Relaxed structures: ThPt2Si2

One point defect at a time was put into ThPt2Si2: Th-on-Pt antisite (4-fold site); Si interstitial. The perfect cell has 30 atoms. Its lattice was held, and the atoms relaxed.

A neutral Th-on-Pt antisite (4-fold site) in ThPt2Si2 (P4/nmm), 30-atom cell, relaxed in r2SCAN:
{"group": "C222", "cell": {"a": 6.047, "b": 18.142, "c": 9.804}, "sites": [["Pt", "2b", 0, 0.5, 0], ["Pt", "4g", 0, 0.1625, 0], ["Pt", "4g", 0, 0.3231, 0], ["Pt", "4k", 0.25, 0.25, 0.3787], ["Pt", "8l", 0.2473, 0.4158, 0.6131], ["Si", "2c", 0, 0.5, 0.5], ["Si", "2d", 0, 0, 0.5], ["Si", "4h", 0, 0.168, 0.5], ["Si", "4h", 0, 0.3315, 0.5], ["Si", "4k", 0.25, 0.25, 0.1314], ["Si", "8l", 0.2121, 0.4066, 0.8575], ["Th", "2a", 0, 0, 0], ["Th", "4k", 0.25, 0.25, 0.7473], ["Th", "8l", 0.2438, 0.0832, 0.2602]]}

A neutral Th-on-Pt antisite (4-fold site) in ThPt2Si2 (P4/nmm), 30-atom cell, relaxed in PBEsol:
{"group": "C222", "cell": {"a": 6.012, "b": 18.035, "c": 9.738}, "sites": [["Pt", "2b", 0, 0.5, 0], ["Pt", "4g", 0, 0.1633, 0], ["Pt", "4g", 0, 0.3237, 0], ["Pt", "4k", 0.25, 0.25, 0.3788], ["Pt", "8l", 0.2475, 0.416, 0.6137], ["Si", "2c", 0, 0.5, 0.5], ["Si", "2d", 0, 0, 0.5], ["Si", "4h", 0, 0.1679, 0.5], ["Si", "4h", 0, 0.3318, 0.5], ["Si", "4k", 0.25, 0.25, 0.1325], ["Si", "8l", 0.2128, 0.4068, 0.8574], ["Th", "2a", 0, 0, 0], ["Th", "4k", 0.25, 0.25, 0.7464], ["Th", "8l", 0.2431, 0.083, 0.2593]]}

A neutral Si interstitial in ThPt2Si2 (P4/nmm), 30-atom cell, relaxed in r2SCAN:
31
Lattice="-4.276 -4.276 0 8.5521 -4.276 0 0 0 9.8036" pbc="T T T"
Pt 4.342 -4.699 0.171
Pt 1.639 -1.996 0.171
Si 2.125 -4.212 1.235
Si 6.405 -4.268 1.307
Si -2.206 -4.209 1.307
Th 4.237 -6.448 2.501
Th -0.11 -2.101 2.501
Th -0.01 -6.348 2.589
Pt 6.399 -4.264 3.725
Pt -2.202 -4.215 3.725
Pt 2.123 -4.214 3.667
Si 2.204 -6.36 4.822
Si 4.266 -4.291 4.818
Si -0.022 -4.133 4.822
Si 2.047 -2.072 4.818
Si 4.238 -8.515 4.91
Si 6.375 -6.376 4.91
Pt 0.01 -6.328 5.765
Pt 4.245 -6.372 6.053
Pt -0.034 -2.093 6.053
Th -2.188 -4.246 7.306
Th 6.368 -4.25 7.306
Th 2.368 -3.97 7.271
Si 0.478 -5.86 7.93
Si 4.266 -6.486 8.434
Si -0.148 -2.072 8.434
Si 3.778 -2.559 9.595
Pt 2.039 -6.398 9.768
Pt -0.06 -4.299 9.768
Pt 8.387 -4.208 9.759
Pt -2.146 -2.227 9.759

A neutral Si interstitial in ThPt2Si2 (P4/nmm), 30-atom cell, relaxed in PBEsol:
31
Lattice="-4.2509 -4.2509 0 8.5019 -4.2509 0 0 0 9.7385" pbc="T T T"
Pt 4.317 -4.674 0.169
Pt 1.626 -1.984 0.169
Si 2.109 -4.191 1.229
Si -2.19 -4.184 1.306
Si 6.367 -4.24 1.306
Th 4.214 -6.41 2.49
Th -0.11 -2.087 2.49
Th -0.013 -6.314 2.569
Pt 2.106 -4.195 3.639
Pt -2.19 -4.191 3.7
Pt 6.36 -4.24 3.7
Si 2.187 -6.325 4.791
Si 4.237 -4.268 4.781
Si -0.024 -4.114 4.791
Si 2.033 -2.064 4.781
Si 4.211 -8.465 4.88
Si 6.337 -6.341 4.88
Pt 0.003 -6.297 5.725
Pt 4.219 -6.333 6.014
Pt -0.032 -2.082 6.014
Th 2.365 -3.936 7.226
Th -2.174 -4.229 7.253
Th 6.323 -4.223 7.253
Si 0.489 -5.812 7.87
Si 4.238 -6.454 8.37
Si -0.153 -2.063 8.37
Si 3.765 -2.536 9.532
Pt 2.039 -6.363 9.705
Pt -0.062 -4.262 9.705
Pt 8.344 -4.185 9.699
Pt -2.135 -2.207 9.699
